Relaxed structures: MgRuN2

One point defect at a time was put into MgRuN2: N vacancy (next to 1 Mg and 3 Ru); Mg vacancy; H interstitial. The perfect cell has 28 atoms. Its lattice was held, and the atoms relaxed.

MgRuN2 (R3m), relaxed in r2SCAN (VASP):
{"group": "R3m", "cell": {"a": 3.248, "c": 16.075}, "sites": [["Mg", "3a", 0, 0, 0.4966], ["N", "3a", 0, 0, 0.1199], ["N", "3a", 0, 0, 0.6293], ["Ru", "3a", 0, 0, 0.0042]]}

A neutral N vacancy (next to 1 Mg and 3 Ru) in MgRuN2 (R3m), 28-atom cell, relaxed in r2SCAN (VASP):
{"group": "R3", "cell": {"a": 8.593, "c": 16.075}, "sites": [["Mg", "3a", 0, 0, 0.6395], ["Mg", "9b", 0.0479, 0.808, 0.3169], ["Mg", "9b", 0.1461, 0.4281, 0.6433], ["N", "3a", 0, 0, 0.0176], ["N", "9b", 0.042, 0.8139, 0.1861], ["N", "9b", 0.0479, 0.8133, 0.6892], ["N", "9b", 0.1428, 0.4286, 0.0273], ["N", "9b", 0.1653, 0.4342, 0.5131], ["Ru", "3a", 0, 0, 0.1349], ["Ru", "9b", 0.0772, 0.5872, 0.4705], ["Ru", "9b", 0.09, 0.368, 0.1354]]}

A neutral N vacancy (next to 1 Mg and 3 Ru) in MgRuN2 (R3m), 28-atom cell, relaxed in PBE (VASP):
{"group": "R3", "cell": {"a": 8.653, "c": 16.153}, "sites": [["Mg", "3a", 0, 0, 0.6398], ["Mg", "9b", 0.048, 0.8083, 0.3174], ["Mg", "9b", 0.1458, 0.4277, 0.6425], ["N", "3a", 0, 0, 0.017], ["N", "9b", 0.0422, 0.815, 0.1863], ["N", "9b", 0.0482, 0.8131, 0.6894], ["N", "9b", 0.1424, 0.4279, 0.028], ["N", "9b", 0.1663, 0.4355, 0.5119], ["Ru", "3a", 0, 0, 0.1337], ["Ru", "9b", 0.0757, 0.5876, 0.4707], ["Ru", "9b", 0.0884, 0.3659, 0.1359]]}

A neutral Mg vacancy in MgRuN2 (R3m), 28-atom cell, relaxed in r2SCAN (VASP):
{"group": "R3", "cell": {"a": 8.593, "c": 16.075}, "sites": [["Mg", "9b", 0.0558, 0.816, 0.3107], ["Mg", "9b", 0.1388, 0.4233, 0.647], ["N", "3a", 0, 0, 0.0213], ["N", "3a", 0, 0, 0.5072], ["N", "9b", 0.0416, 0.8077, 0.179], ["N", "9b", 0.0442, 0.8099, 0.6954], ["N", "9b", 0.1285, 0.4114, 0.5151], ["N", "9b", 0.1485, 0.4262, 0.0231], ["Ru", "3a", 0, 0, 0.1381], ["Ru", "9b", 0.0391, 0.8385, 0.8022], ["Ru", "9b", 0.1568, 0.4279, 0.1398]]}

A neutral Mg vacancy in MgRuN2 (R3m), 28-atom cell, relaxed in PBE (VASP):
{"group": "R3", "cell": {"a": 8.653, "c": 16.153}, "sites": [["Mg", "9b", 0.0559, 0.8162, 0.3107], ["Mg", "9b", 0.1391, 0.4236, 0.6473], ["N", "3a", 0, 0, 0.0221], ["N", "3a", 0, 0, 0.5059], ["N", "9b", 0.043, 0.8088, 0.1781], ["N", "9b", 0.0441, 0.8089, 0.6958], ["N", "9b", 0.1281, 0.4118, 0.5147], ["N", "9b", 0.1488, 0.4264, 0.0231], ["Ru", "3a", 0, 0, 0.1388], ["Ru", "9b", 0.0385, 0.8381, 0.8026], ["Ru", "9b", 0.1567, 0.4282, 0.1399]]}

A neutral H interstitial in MgRuN2 (R3m), 28-atom cell, relaxed in r2SCAN (VASP):
29
Lattice="-1.6238 4.6876 -5.3584 -3.2477 -3.7501 -5.3584 -4.8715 0.9375 5.3584" pbc="T T T"
N -6.561 1.882 -7.369
N -3.211 1.928 -7.371
N -4.837 -0.876 -7.319
Ru -4.888 -0.903 -5.458
Ru -6.504 1.917 -5.502
Ru -3.227 1.909 -5.499
N -3.234 -1.768 -4.781
N -8.037 0.915 -4.784
N -4.851 0.983 -4.806
N -3.195 3.759 -4.845
Mg -1.657 1.068 -2.761
Mg -6.387 3.654 -2.762
Mg -6.624 -1.94 -2.654
Mg -3.278 -1.873 -2.659
Mg -4.849 0.884 -2.684
Mg -8.083 0.971 -2.658
Mg -3.213 3.767 -2.708
N -6.499 -0.046 -1.997
N -3.184 0.011 -1.995
N -4.798 2.765 -1.99
H -1.038 -0.604 -1.857
Ru -6.452 -0.05 -0.142
Ru -3.138 0.034 -0.123
Ru -4.862 2.824 -0.133
Ru -7.95 -2.688 0.032
N -4.783 -0.897 0.51
N -6.483 1.874 0.508
N -3.245 1.892 0.57
N -5.022 0.844 3.384

A neutral H interstitial in MgRuN2 (R3m), 28-atom cell, relaxed in PBE (VASP):
29
Lattice="-1.6352 4.7204 -5.3843 -3.2704 -3.7763 -5.3843 -4.9056 0.9441 5.3843" pbc="T T T"
N -6.613 1.899 -7.396
N -3.229 1.944 -7.398
N -4.87 -0.877 -7.35
Ru -4.918 -0.906 -5.48
Ru -6.552 1.926 -5.522
Ru -3.247 1.924 -5.518
N -3.215 3.789 -4.878
N -3.255 -1.778 -4.814
N -8.102 0.924 -4.822
N -4.887 0.995 -4.845
Mg -1.668 1.082 -2.776
Mg -6.424 3.675 -2.774
Mg -6.68 -1.958 -2.665
Mg -3.3 -1.892 -2.667
Mg -4.882 0.885 -2.695
Mg -8.139 0.982 -2.672
Mg -3.234 3.797 -2.717
N -6.546 -0.052 -2.004
N -3.202 0.009 -2.003
N -4.825 2.778 -1.997
H -1.055 -0.615 -1.86
Ru -6.495 -0.043 -0.14
Ru -3.161 0.033 -0.122
Ru -4.887 2.843 -0.129
Ru -8.017 -2.705 0.042
N -4.815 -0.902 0.504
N -6.522 1.887 0.495
N -3.262 1.905 0.562
N -5.066 0.844 3.404
